Orthorhombic Ni2Cu7 from first principles

Ni2Cu7 was modelled from Ag2Cu7 (Immm) by replacing Ag by Ni.

The geometry is from PBEsol (420 eV cutoff) under symmetry constraints. Values from the machine-learned potential MACE-MPA-0 follow a separate relaxation.

Computing times, on virtual CPUs of a shared AMD EPYC server
Method | k-points | One run
PBEsol | 12×12×12 | 2.6 min on 1 CPU
r2SCAN | 12×12×12 | 70 s on 2 CPUs
MACE-MPA-0 | n/a | under 1 s on 1 CPU
One run is the wall time to compute the 9-atom cell from scratch, at fixed geometry with those k-points, plus any analysis of its bands, orbitals and charges, which differs between methods.

The properties listed below are for a state with no moment on Ni. The density of states is a broadened average over interpolated bands, and can be 20% or more from the value at the Fermi level itself.

The crystal is orthorhombic (Immm). Its primitive cell in extended XYZ format, in Å:
9
Lattice="-2.4943 0 0 0 3.5437 0 1.2471 -1.7718 -11.263" pbc="T T T"
Cu 0 0 0
Cu -1.247 1.772 -8.724
Cu 0 0 -2.539
Cu -1.247 1.772 -3.795
Cu 0 0 -7.468
Cu -1.247 1.772 -1.268
Cu 0 0 -9.995
Ni -1.247 1.772 -6.229
Ni 0 0 -5.034

At 0 K, PBEsol finds no imaginary vibration at the zone centre.

Property | PBEsol | MACE-MPA-0
Formation energy (eV/atom) | 0.009 | 0.006
Volume per atom (Å³) | 11.06 | 11.75
Bulk modulus (GPa) | 182 | 144
Density of states at E_F (states/eV per atom) | 0.71 | n/a
Shear modulus (GPa) | 67 | 55
Debye temperature from elasticity (K) | 400 | 367
Highest phonon at Γ (cm⁻¹) | 274 | 243

It has no band gap in PBEsol, and the states at the Fermi level are mainly Ni d.